Relaxed structures: Sc5PBi4

In Sc5PBi4, a fraction x of the Bi atoms was replaced by As. Every composition used one cell of 10 atoms with 4 of these sites, and the atoms and the lattice relaxed.

Sc5PBi3As (Imm2), relaxed in PBEsol (VASP):
{"group": "Imm2", "cell": {"a": 3.939, "b": 5.743, "c": 20.537}, "sites": [["As", "2b", 0, 0.5, 0.401], ["Bi", "2b", 0, 0.5, 0.1984], ["Bi", "2b", 0, 0.5, 0.5961], ["Bi", "2b", 0, 0.5, 0.806], ["P", "2b", 0, 0.5, 0.9987], ["Sc", "2a", 0, 0, 0.2009], ["Sc", "2a", 0, 0, 0.4138], ["Sc", "2a", 0, 0, 0.5847], ["Sc", "2a", 0, 0, 0.8106], ["Sc", "2a", 0, 0, 0.9898]]}

Sc5PBi2As2 (Imm2), relaxed in PBEsol (VASP):
{"group": "Imm2", "cell": {"a": 3.9, "b": 5.653, "c": 19.939}, "sites": [["As", "2b", 0, 0.5, 0.1984], ["As", "2b", 0, 0.5, 0.3952], ["Bi", "2b", 0, 0.5, 0.5947], ["Bi", "2b", 0, 0.5, 0.8074], ["P", "2b", 0, 0.5, 0.0044], ["Sc", "2a", 0, 0, 0.2007], ["Sc", "2a", 0, 0, 0.4177], ["Sc", "2a", 0, 0, 0.599], ["Sc", "2a", 0, 0, 0.7961], ["Sc", "2a", 0, 0, 0.9864]]}

Sc5PBiAs3 (Imm2), relaxed in PBEsol (VASP):
{"group": "Imm2", "cell": {"a": 3.831, "b": 5.526, "c": 19.589}, "sites": [["As", "2b", 0, 0.5, 0.4049], ["As", "2b", 0, 0.5, 0.5997], ["As", "2b", 0, 0.5, 0.8018], ["Bi", "2b", 0, 0.5, 0.1982], ["P", "2b", 0, 0.5, 0.9953], ["Sc", "2a", 0, 0, 0.0021], ["Sc", "2a", 0, 0, 0.2009], ["Sc", "2a", 0, 0, 0.4013], ["Sc", "2a", 0, 0, 0.5842], ["Sc", "2a", 0, 0, 0.8116]]}

Sc5PAs4 (Immm), relaxed in PBEsol (VASP):
{"group": "Immm", "cell": {"a": 3.804, "b": 5.384, "c": 19.056}, "sites": [["As", "4j", 0, 0.5, 0.1986], ["As", "4j", 0, 0.5, 0.4001], ["P", "2d", 0, 0.5, 0], ["Sc", "2a", 0, 0, 0], ["Sc", "4i", 0, 0, 0.2005], ["Sc", "4i", 0, 0, 0.4035]]}
